Relaxed structures: Sn3Si5

In Sn3Si5, one Sn atom in 12 (site 1 of 3) was replaced by Al or In. All runs used one cell of 32 atoms, in which the atoms and the lattice relaxed.

Sn3Si5 (R3m), relaxed in PBE:
{"group": "R3m", "cell": {"a": 4.186, "c": 41.046}, "sites": [["Si", "3a", 0, 0, 0.1844], ["Si", "3a", 0, 0, 0.3738], ["Si", "3a", 0, 0, 0.4313], ["Si", "3a", 0, 0, 0.6326], ["Si", "3a", 0, 0, 0.6902], ["Sn", "3a", 0, 0, 0.1206], ["Sn", "3a", 0, 0, 0.8736], ["Sn", "3a", 0, 0, 0.9434]]}

Al substituting for Sn (site 1 of 3) in Sn3Si5 (R3m), 1 in 12, relaxed in PBE:
{"group": "R3m", "cell": {"a": 8.315, "c": 41.084}, "sites": [["Al", "3a", 0, 0, 0.056], ["Si", "3a", 0, 0, 0.3104], ["Si", "3a", 0, 0, 0.3679], ["Si", "3a", 0, 0, 0.5691], ["Si", "3a", 0, 0, 0.6266], ["Si", "3a", 0, 0, 0.8155], ["Si", "9b", 0.0002, 0.5001, 0.3107], ["Si", "9b", 0.0005, 0.5003, 0.6266], ["Si", "9b", 0.0058, 0.5029, 0.8153], ["Si", "9b", 0.1668, 0.3335, 0.9025], ["Si", "9b", 0.1738, 0.3477, 0.7015], ["Sn", "3a", 0, 0, 0.1222], ["Sn", "3a", 0, 0, 0.879], ["Sn", "9b", 0.0003, 0.5001, 0.8789], ["Sn", "9b", 0.0019, 0.5009, 0.126], ["Sn", "9b", 0.1689, 0.3377, 0.3897]]}

In substituting for Sn (site 1 of 3) in Sn3Si5 (R3m), 1 in 12, relaxed in PBE:
{"group": "R3m", "cell": {"a": 8.348, "c": 41.249}, "sites": [["In", "3a", 0, 0, 0.9428], ["Si", "3a", 0, 0, 0.1844], ["Si", "3a", 0, 0, 0.3742], ["Si", "3a", 0, 0, 0.4311], ["Si", "3a", 0, 0, 0.6324], ["Si", "3a", 0, 0, 0.6899], ["Si", "9b", 0.0002, 0.5001, 0.431], ["Si", "9b", 0.0031, 0.5015, 0.6329], ["Si", "9b", 0.1668, 0.3335, 0.7071], ["Si", "9b", 0.1675, 0.335, 0.0233], ["Si", "9b", 0.1679, 0.3358, 0.5175], ["Sn", "3a", 0, 0, 0.1209], ["Sn", "3a", 0, 0, 0.8747], ["Sn", "9b", 0.0005, 0.5002, 0.1208], ["Sn", "9b", 0.0028, 0.5014, 0.9435], ["Sn", "9b", 0.1673, 0.3345, 0.2071]]}
